Relaxed structures: HgZn2SeTe2

In strained HgZn2SeTe2, one Hg atom in 4 was replaced by Al, Ga or Ag. All runs used one cell of 24 atoms, in which the atoms and the lattice normal to the strained plane relaxed.

HgZn2SeTe2 (Cm), under +4.5% of biaxial strain in the (10-10) plane (on the ordered crystal's own axes), relaxed in PBEsol:
{"group": "Cm", "cell": {"a": 7.183, "b": 4.501, "c": 10.979, "beta": 91.89}, "sites": [["Hg", "2a", 0.4954, 0.5, 0.4933], ["Se", "2a", 0.3371, 0, 0.3999], ["Te", "2a", 0.0022, 0, 0.7549], ["Te", "2a", 0.1708, 0.5, 0.0869], ["Zn", "2a", 0.163, 0.5, 0.8414], ["Zn", "2a", 0.3314, 0, 0.1737]]}

HgZn2SeTe2 (Cm), under +4.5% of biaxial strain in the (10-10) plane (on the ordered crystal's own axes), relaxed in r2SCAN:
{"group": "Cm", "cell": {"a": 7.294, "b": 4.501, "c": 10.978, "beta": 91.53}, "sites": [["Hg", "2a", 0.4958, 0.5, 0.4934], ["Se", "2a", 0.3361, 0, 0.3994], ["Te", "2a", 0.0018, 0, 0.7557], ["Te", "2a", 0.17, 0.5, 0.0873], ["Zn", "2a", 0.1641, 0.5, 0.8413], ["Zn", "2a", 0.3322, 0, 0.1729]]}

Al substituting for Hg in HgZn2SeTe2 (Cm), under +4.5% of biaxial strain in the (10-10) plane (on the ordered crystal's own axes), 1 in 4, relaxed in PBEsol:
24
Lattice="-4.501 0.0943 -7.1389 -4.501 -0.0943 7.1389 4.501 10.9769 -0.1384" pbc="T T T"
Zn -4.501 1.931 -4.816
Hg -2.315 5.522 -3.747
Te -2.256 8.382 -3.622
Zn 0 9.301 -2.518
Te -4.501 0.991 -2.358
Zn -6.702 1.963 -1.203
Zn -2.3 1.963 -1.203
Se -2.421 4.475 -1.159
Al -4.501 5.229 -0.083
Hg 0 5.462 -0.094
Te -4.501 8.067 -0.075
Te 0 8.311 -0.083
Zn -2.263 9.171 1.041
Zn 2.263 9.171 1.04
Te -6.761 0.891 1.205
Te -2.241 0.891 1.205
Se -4.501 4.398 2.234
Zn -4.501 1.838 2.306
Se 0 4.304 2.328
Hg -2.186 5.428 3.392
Te -2.245 8.288 3.516
Zn 0 9.215 4.65
Te -4.501 0.986 4.819
Se -2.08 4.381 5.98

Al substituting for Hg in HgZn2SeTe2 (Cm), under +4.5% of biaxial strain in the (10-10) plane (on the ordered crystal's own axes), 1 in 4, relaxed in r2SCAN:
24
Lattice="-4.501 0.0709 -7.2537 -4.501 -0.0709 7.2537 4.501 10.9765 -0.1046" pbc="T T T"
Zn -4.501 1.905 -4.877
Hg -2.333 5.517 -3.807
Te -2.255 8.387 -3.648
Zn 0 9.292 -2.502
Te -4.501 0.986 -2.396
Zn -6.695 1.96 -1.205
Zn -2.307 1.96 -1.205
Se -2.458 4.471 -1.165
Al -4.501 5.213 -0.061
Hg 0 5.44 -0.108
Te -4.501 8.055 -0.044
Te 0 8.316 -0.049
Zn -2.261 9.169 1.102
Zn 2.261 9.169 1.102
Te -6.762 0.898 1.223
Te -2.24 0.898 1.223
Se -4.501 4.406 2.251
Zn -4.501 1.845 2.354
Se 0 4.298 2.359
Hg -2.168 5.446 3.446
Te -2.246 8.316 3.606
Zn 0 9.232 4.772
Te -4.501 1.02 4.897
Se -2.043 4.4 6.088

Ga substituting for Hg in HgZn2SeTe2 (Cm), under +4.5% of biaxial strain in the (10-10) plane (on the ordered crystal's own axes), 1 in 4, relaxed in PBEsol:
24
Lattice="-4.501 0.0979 -7.1492 -4.501 -0.0979 7.1492 4.501 10.977 -0.1439" pbc="T T T"
Zn -4.501 1.954 -4.814
Hg -2.29 5.5 -3.72
Te -2.255 8.363 -3.642
Zn 0 9.285 -2.524
Te -4.501 0.99 -2.36
Zn -6.728 1.946 -1.217
Zn -2.274 1.946 -1.217
Se -2.35 4.453 -1.176
Ga -4.501 5.269 -0.102
Hg 0 5.439 -0.131
Te -4.501 8.148 -0.08
Te 0 8.298 -0.083
Zn -2.265 9.19 1.04
Zn 2.265 9.19 1.04
Te -6.758 0.914 1.21
Te -2.244 0.914 1.21
Zn -4.501 1.86 2.318
Se 0 4.332 2.332
Se -4.501 4.395 2.267
Hg -2.211 5.403 3.429
Te -2.246 8.265 3.508
Zn 0 9.196 4.65
Te -4.501 0.944 4.805
Se -2.152 4.355 5.973

Ga substituting for Hg in HgZn2SeTe2 (Cm), under +4.5% of biaxial strain in the (10-10) plane (on the ordered crystal's own axes), 1 in 4, relaxed in r2SCAN:
24
Lattice="-4.501 0.0787 -7.2662 -4.501 -0.0787 7.2662 4.501 10.9765 -0.1166" pbc="T T T"
Zn -4.501 1.94 -4.877
Hg -2.308 5.491 -3.765
Te -2.254 8.365 -3.679
Zn 0 9.276 -2.52
Te -4.501 0.987 -2.402
Zn -6.724 1.94 -1.223
Zn -2.279 1.94 -1.223
Se -2.377 4.452 -1.183
Hg 0 5.42 -0.158
Ga -4.501 5.248 -0.08
Te -4.501 8.136 -0.057
Te 0 8.306 -0.059
Zn -2.264 9.189 1.093
Zn 2.264 9.189 1.093
Te -6.759 0.923 1.227
Te -2.243 0.923 1.227
Se -4.501 4.408 2.293
Zn -4.501 1.868 2.366
Se 0 4.334 2.358
Hg -2.193 5.413 3.501
Te -2.247 8.286 3.588
Zn 0 9.206 4.767
Te -4.501 0.97 4.88
Se -2.124 4.374 6.083

Ag substituting for Hg in HgZn2SeTe2 (Cm), under +4.5% of biaxial strain in the (10-10) plane (on the ordered crystal's own axes), 1 in 4, relaxed in PBEsol:
24
Lattice="-4.501 0.1583 -7.071 -4.501 -0.1583 7.071 4.501 10.9781 -0.232" pbc="T T T"
Zn -4.501 2.043 -4.764
Hg -2.209 5.463 -3.667
Te -2.25 8.35 -3.694
Zn 0 9.287 -2.573
Te -4.501 1.003 -2.329
Zn -6.759 1.987 -1.237
Zn -2.243 1.987 -1.237
Se -2.304 4.435 -1.203
Hg 0 5.331 -0.214
Te -4.501 8.226 -0.159
Ag -4.501 5.442 -0.149
Te 0 8.254 -0.144
Zn -2.277 9.212 0.923
Zn 2.277 9.212 0.923
Te -6.751 0.927 1.196
Te -2.251 0.927 1.196
Se -4.501 4.349 2.222
Zn -4.501 1.902 2.301
Se 0 4.348 2.307
Hg -2.292 5.304 3.404
Te -2.251 8.192 3.377
Zn 0 9.139 4.513
Te -4.501 0.846 4.728
Se -2.197 4.277 5.868

Ag substituting for Hg in HgZn2SeTe2 (Cm), under +4.5% of biaxial strain in the (10-10) plane (on the ordered crystal's own axes), 1 in 4, relaxed in r2SCAN:
24
Lattice="-4.501 0.1276 -7.1937 -4.501 -0.1276 7.1937 4.501 10.9771 -0.1884" pbc="T T T"
Zn -4.501 2.02 -4.834
Hg -2.212 5.449 -3.701
Te -2.25 8.344 -3.726
Zn 0 9.272 -2.571
Te -4.501 0.996 -2.375
Zn -6.76 1.969 -1.247
Zn -2.242 1.969 -1.247
Se -2.295 4.418 -1.22
Hg 0 5.328 -0.197
Ag -4.501 5.438 -0.116
Te -4.501 8.251 -0.127
Te 0 8.263 -0.116
Zn -2.276 9.217 0.987
Zn 2.276 9.217 0.987
Te -6.751 0.939 1.216
Te -2.251 0.939 1.216
Se -4.501 4.351 2.294
Zn -4.501 1.904 2.356
Se 0 4.358 2.357
Hg -2.29 5.321 3.492
Te -2.251 8.217 3.468
Zn 0 9.155 4.639
Te -4.501 0.867 4.807
Se -2.206 4.29 5.973
